Computed properties of Cs3KAg4Ti2Te8 (Amm2)

Cs3KAg4Ti2Te8 was modelled from Cs2Ag2TiS4 (P42/mcm) by replacing S by Te, then replacing 25% of the Cs by K in an ordered pattern.

How was it computed?
We optimised the atoms and lattice with plane-wave r2SCAN in VASP, keeping the symmetry. We then ran the hybrid HSE06 (VASP) on the result.

Computing times, on virtual CPUs of a shared Intel Xeon server
Method | k-points | One run
r2SCAN (VASP) | 3×3×1 | not given
r2SCAN (GPAW) | 3×3×1 | 8.2 min on 8 CPUs
HSE06 (VASP) | 2×2×1 | not given
One run is the wall time to compute the 18-atom cell from scratch, at fixed geometry with those k-points, plus any analysis of its bands, orbitals and charges, which differs between methods.

Spin-orbit coupling is left out of the properties listed below, though the crystal holds Te.

Where are the atoms?
The crystal is orthorhombic (Amm2). Its primitive cell in POSCAR format:
Cs3KAg4Ti2Te8
1.0
6.5227 -0.0111 0
-0.0111 6.5227 0
0 0 15.1675
Te Ti Ag K Cs
8 2 4 1 3
Direct
0.7326 0.7326 0.6494
0.2724 0.2724 0.6492
0.7326 0.7326 0.3506
0.731 0.2721 0.1422
0.2721 0.731 0.8578
0.2724 0.2724 0.3508
0.2721 0.731 0.1422
0.731 0.2721 0.8578
0.5023 0.5023 0.7536
0.5023 0.5023 0.2464
0.0013 0.5009 0.753
0.5009 0.0013 0.753
0.0013 0.5009 0.247
0.5009 0.0013 0.247
0.7378 0.7378 0
0.2405 0.7643 0.5
0.7643 0.2405 0.5
0.2322 0.2322 0

What does the calculation predict?
Property | Method and value
Band gap (eV) | r2SCAN gives 1.14, HSE06 gives 1.58
Formation energy (eV/atom) | r2SCAN gives −0.872
Volume per atom (Å³) | r2SCAN gives 35.85
Harmonic-mean electron mass (m_e) | r2SCAN gives 1.026

In r2SCAN the gap is indirect; the valence edge is mainly Te p and Ag d; the conduction edge is mainly Ti d.

What is known of its stability?
At 0 K, the machine-learned potential PET-OMat-S+D3(BJ) finds no imaginary vibration in a supercell of 72 atoms.